Crystal record: DyMn6Sn6 (P6/mmm)

The starting structure is Materials Project mp-1105051.

Method
VASP relaxed the atoms and the lattice in PBE, with PBE PAW potentials (Mn_pv, Sn_d, Dy_3), a 520 eV cutoff, Gaussian smearing of 0.1 eV and 6×6×3 k-points along the computed cell's own vectors. The spins are collinear and spin–orbit coupling is left out, so no moment has an orbital part. An atom's moment is the part within a sphere round it, so the atoms' moments needn't add up to the cell's. In a test, such moments on V to Ni lay typically 0.2 to 0.4 μB from measured ordered moments. In a test, a search of spin orders like the one below ended with antiparallel spins for three in four known antiferromagnets, and with parallel ones for seven in eight ferromagnets.

Computing times, on virtual CPUs of a shared Intel Xeon server
Method | k-points | Work | Runs | Total CPU time
PBE (VASP) | 6×6×3 | 1 cell of 13 atoms, relaxed | 6 | 3.7 h
A total includes any relaxation, mostly from another method's geometry, and further runs for band edges, spin states, other properties or references, whose cells and meshes can differ.

The 4f electrons of Dy are frozen in the core, as in Dy³⁺, so no computed moment includes theirs. By Hund's rules the free ion has 10 μB, from spin and orbit together, and a crystal's field can lower that. The PBE formation energy is against the pure elements, each relaxed by the same method, and has no fitted corrections. In a test on known compounds, such values lay typically 0.05 eV per atom from measured enthalpies, and over 0.18 in one case of ten. It doesn't show whether the crystal is stable against other compounds.

Results
Net spin moment of the 13-atom cell, without the 4f electrons of Dy: PBE gives 12.86 μB
Formation energy: PBE gives −0.122 eV/atom
Volume: PBE gives 17.78 Å³ per atom

In PBE the state given has antiparallel spins that don't cancel, and no gap or one of under 0.1 eV. Its spins started with sizes of 4 μB on Mn. The crystal was first relaxed from a start with parallel spins, and two other patterns of signs were then tried at that geometry. The first state is the one given. The nearest other had antiparallel spins that cancel, and lay 26 meV per atom of Mn above it. An order that wasn't tried may lie lower. The relaxation kept the symmetry of the atoms and their starting spins. Any distortions of under 0.02 Å were then averaged out.

Structure
The crystal is hexagonal, P6/mmm (No. 191), with a = 5.451 Å, c = 8.983 Å. These and the sites are of the conventional cell, and the computed one has 13 atoms.

Element | Site | Position | Spin moment in PBE, without the 4f electrons of Dy (μB)
Mn | 6i | 0, 1/2, 0.2481 | 2.34
Sn | 2c | 1/3, 2/3, 0 | −0.14
Sn | 2d | 1/3, 2/3, 1/2 | −0.14
Sn | 2e | 0, 0, 0.3334 | −0.13
Dy | 1a | 0, 0, 0 | −0.37

Experiment
The measured lattice constant a is 5.529 Å (quoted by Mazet, 2000), while PBE gives 5.451 Å. The measured lattice constant c is 9.013 Å (quoted by Mazet, 2000), while PBE gives 8.983 Å. The measured saturation moment per atom is 0.2385 μB at 4 K (Brabers et al., 1994; it includes the orbital moment). The measured ordered moment of Dy is 9.97 μB (quoted by Lee et al., 2023; it includes the orbital moment). The measured ordered moment of Mn is 2.11 μB (quoted by Lee et al., 2023; it includes the orbital moment).